Crystal record: RbNaZnF6 (P312)

RbNaZnF6 was modelled from CsNaHgF6 (P312) by replacing Cs by Rb, then replacing Hg by Zn.

Method
Our DFT code relaxed the cell in r2SCAN, with our DFT code's soft PAW datasets, plane waves to 500 eV, Gaussian smearing of 0.1 eV. A copy was also relaxed with the hybrid HSE06 (our DFT code) and PBEsol (our DFT code).

Computing times, on virtual CPUs of a shared AMD EPYC server
Method | k-points | One run
r2SCAN (our DFT code) | 6×6×6 | 45 s on 1 CPU
PBEsol (our DFT code) | 6×6×6 | 26 s on 1 CPU
r2SCAN+SOC (our DFT code) | 6×6×6 | 70 s on 1 CPU
HSE06 (our DFT code) | 6×6×6 | 70 s on 4 CPUs
One run is the wall time to compute the 9-atom cell from scratch, at fixed geometry with those k-points, plus any analysis of its bands, orbitals and charges, which differs between methods.

HSE06 tends to make a metal's bands too wide and its moments too large, so a GGA is often nearer to measurement. The density of states is a broadened average over interpolated bands, and can be 20% or more from the value at the Fermi level itself. A review of the runs doubts the band gap, density of states and formation energy, as a missing or small moment may come from starting with too little spin, or none.

Structure
The crystal is trigonal (P312). Its primitive cell in extended XYZ format, in Å:
9
Lattice="5.6181 0 0 -2.809 4.8654 0 0 0 5.7471" pbc="T T T"
F 2.103 0.252 3.948
F 4.348 1.695 3.948
F 1.976 2.918 3.948
F 3.642 2.918 1.799
F 3.515 0.252 1.799
F 1.27 1.695 1.799
Na 0 3.244 2.874
Rb 0 0 0
Zn 2.809 1.622 2.874

Properties
Property | r2SCAN | HSE06 | PBEsol
Formation energy (eV/atom) | −2.107 | −1.811 | −1.935
Volume per atom (Å³) | 17.45 | 18.08 | 17.52
Bulk modulus (GPa) | n/a | n/a | 21
Density of states at E_F (states/eV per atom) | 1.22 | 1.18 | 1.57
Shear modulus (GPa) | n/a | n/a | 8
Debye temperature from elasticity (K) | n/a | n/a | 206

It has no band gap in r2SCAN, and the states at the Fermi level are mainly F p. It has none in HSE06 either. In VASP, PBEsol gives a density of states at E_F of 1.79 states/eV per atom (while in our DFT code it gives 1.57 states/eV per atom). OptPBE-vdW in the program VASP disagrees on the density of states at E_F, giving 2.03 states/eV per atom.

Stability
At 0 K, r2SCAN finds no imaginary vibration at the zone centre, though HSE06 finds it unstable, with imaginary vibration at the zone centre (down to 469i cm⁻¹).